Relaxed structures: ScVBr6

A uniaxial stress strained ScVBr6 along [1-100]. Positive strain is tensile. The atoms and the rest of the lattice relaxed, so that the only stress is the imposed one.

ScVBr6 (P-31m), spin-polarized, relaxed in rVV10 (VASP):
{"group": "P-31m", "cell": {"a": 6.526, "c": 6.391}, "sites": [["Br", "6k", 0, 0.3184, 0.7378], ["Sc", "1a", 0, 0, 0], ["V", "1b", 0, 0, 0.5]]}

ScVBr6 (P-31m), -2% uniaxial strain along [1-100], spin-polarized, relaxed in rVV10 (VASP):
{"group": "C2/m", "cell": {"a": 6.569, "b": 11.076, "c": 6.399, "beta": 90.35}, "sites": [["Br", "4i", 0.1837, 0.5, 0.736], ["Br", "8j", 0.1588, 0.1617, 0.7387], ["Sc", "2a", 0, 0, 0], ["V", "2c", 0, 0, 0.5]]}

ScVBr6 (P-31m), -1% uniaxial strain along [1-100], spin-polarized, relaxed in rVV10 (VASP):
{"group": "C2/m", "cell": {"a": 6.547, "b": 11.189, "c": 6.398, "beta": 90.16}, "sites": [["Br", "4i", 0.1827, 0.5, 0.7371], ["Br", "8j", 0.159, 0.1605, 0.7385], ["Sc", "2a", 0, 0, 0], ["V", "2c", 0, 0, 0.5]]}

ScVBr6 (P-31m), +1% uniaxial strain along [1-100], spin-polarized, relaxed in rVV10 (VASP):
{"group": "C2/m", "cell": {"a": 6.508, "b": 11.415, "c": 6.387, "beta": 90.17}, "sites": [["Br", "4i", 0.1807, 0.5, 0.2613], ["Br", "8j", 0.1593, 0.158, 0.2626], ["Sc", "2a", 0, 0, 0], ["V", "2c", 0, 0, 0.5]]}

ScVBr6 (P-31m), +2% uniaxial strain along [1-100], spin-polarized, relaxed in rVV10 (VASP):
{"group": "C2/m", "cell": {"a": 6.492, "b": 11.528, "c": 6.382, "beta": 90.35}, "sites": [["Br", "4i", 0.1799, 0.5, 0.2605], ["Br", "8j", 0.1596, 0.1567, 0.2632], ["Sc", "2a", 0, 0, 0], ["V", "2c", 0, 0, 0.5]]}

ScVBr6 (P-31m), +2% uniaxial strain along [1-100], other dimensions held, spin-polarized, relaxed in rVV10 (VASP):
{"group": "C2/m", "cell": {"a": 6.525, "b": 11.528, "c": 6.395, "beta": 90.0}, "sites": [["Br", "4i", 0.1816, 0.5, 0.7378], ["Br", "8j", 0.1589, 0.1565, 0.7377], ["Sc", "2a", 0, 0, 0], ["V", "2c", 0, 0, 0.5]]}
